Relaxed structures: MgPb5Se6

In MgPb5Se6, every Pb atom was replaced by Zn or Hg. Each began in the structure of MgPb5Se6, and the atoms and the lattice relaxed within its symmetry.

MgPb5Se6 (R32), unstable to distortion according to a learned potential, relaxed in LDA (Quantum ESPRESSO):
{"group": "R32", "cell": {"a": 8.623, "c": 17.909}, "sites": [["Mg", "3a", 0, 0, 0], ["Pb", "6c", 0, 0, 0.3319], ["Pb", "9e", 0, 0.6648, 0.5], ["Se", "3b", 0, 0, 0.5], ["Se", "6c", 0, 0, 0.1611], ["Se", "9d", 0, 0.6939, 0]]}

MgPb5Se6 (R32), unstable to distortion according to a learned potential, relaxed in LAK (VASP):
{"group": "R32", "cell": {"a": 8.899, "c": 18.732}, "sites": [["Mg", "3a", 0, 0, 0], ["Pb", "6c", 0, 0, 0.3321], ["Pb", "9e", 0, 0.6641, 0.5], ["Se", "3b", 0, 0, 0.5], ["Se", "6c", 0, 0, 0.165], ["Se", "9d", 0, 0.7018, 0]]}

MgZn5Se6 (R32), unstable to distortion according to a learned potential, relaxed in PBEsol (GPAW):
{"group": "R32", "cell": {"a": 7.275, "c": 17.939}, "sites": [["Mg", "3b", 0, 0, 0.5], ["Se", "3a", 0, 0, 0], ["Se", "6c", 0, 0, 0.3488], ["Se", "9e", 0, 0.6457, 0.5], ["Zn", "6c", 0, 0, 0.147], ["Zn", "9d", 0, 0.6605, 0]]}

MgZn5Se6 (R32), unstable to distortion according to a learned potential, relaxed in LAK (VASP):
{"group": "R32", "cell": {"a": 7.304, "c": 19.277}, "sites": [["Mg", "3b", 0, 0, 0.5], ["Se", "3a", 0, 0, 0], ["Se", "6c", 0, 0, 0.3524], ["Se", "9e", 0, 0.6493, 0.5], ["Zn", "6c", 0, 0, 0.1469], ["Zn", "9d", 0, 0.659, 0]]}

MgHg5Se6 (R32), unstable to distortion according to a learned potential, relaxed in PBEsol (GPAW):
{"group": "R32", "cell": {"a": 7.822, "c": 19.053}, "sites": [["Hg", "6c", 0, 0, 0.3465], ["Hg", "9e", 0, 0.6594, 0.5], ["Mg", "3a", 0, 0, 0], ["Se", "3b", 0, 0, 0.5], ["Se", "6c", 0, 0, 0.1428], ["Se", "9d", 0, 0.6628, 0]]}

MgHg5Se6 (R32), unstable to distortion according to a learned potential, relaxed in LDA (Quantum ESPRESSO):
{"group": "R32", "cell": {"a": 7.734, "c": 18.742}, "sites": [["Hg", "6c", 0, 0, 0.3456], ["Hg", "9e", 0, 0.6599, 0.5], ["Mg", "3a", 0, 0, 0], ["Se", "3b", 0, 0, 0.5], ["Se", "6c", 0, 0, 0.1435], ["Se", "9d", 0, 0.6627, 0]]}

MgHg5Se6 (R32), unstable to distortion according to a learned potential, relaxed in LAK (VASP):
{"group": "R32", "cell": {"a": 7.865, "c": 20.755}, "sites": [["Hg", "6c", 0, 0, 0.1566], ["Hg", "9d", 0, 0.6587, 0], ["Mg", "3b", 0, 0, 0.5], ["Se", "3a", 0, 0, 0], ["Se", "6c", 0, 0, 0.362], ["Se", "9e", 0, 0.6686, 0.5]]}

MgHg5Se6 (R32), held on the lattice of MgPb5Se6, relaxed in r2SCAN (VASP):
{"group": "R32", "cell": {"a": 8.795, "c": 18.312}, "sites": [["Hg", "6c", 0, 0, 0.3452], ["Hg", "9e", 0, 0.6612, 0.5], ["Mg", "3a", 0, 0, 0], ["Se", "3b", 0, 0, 0.5], ["Se", "6c", 0, 0, 0.1434], ["Se", "9d", 0, 0.6399, 0]]}

MgHg5Se6 (R32), held on the lattice of MgPb5Se6, relaxed in PBEsol (GPAW):
{"group": "R32", "cell": {"a": 8.714, "c": 18.082}, "sites": [["Hg", "6c", 0, 0, 0.3443], ["Hg", "9e", 0, 0.662, 0.5], ["Mg", "3a", 0, 0, 0], ["Se", "3b", 0, 0, 0.5], ["Se", "6c", 0, 0, 0.1459], ["Se", "9d", 0, 0.6409, 0]]}

MgHg5Se6 (R32), held on the lattice of MgPb5Se6, relaxed in LAK (VASP):
{"group": "R32", "cell": {"a": 8.899, "c": 18.734}, "sites": [["Hg", "6c", 0, 0, 0.3448], ["Hg", "9e", 0, 0.6606, 0.5], ["Mg", "3a", 0, 0, 0], ["Se", "3b", 0, 0, 0.5], ["Se", "6c", 0, 0, 0.1406], ["Se", "9d", 0, 0.6424, 0]]}
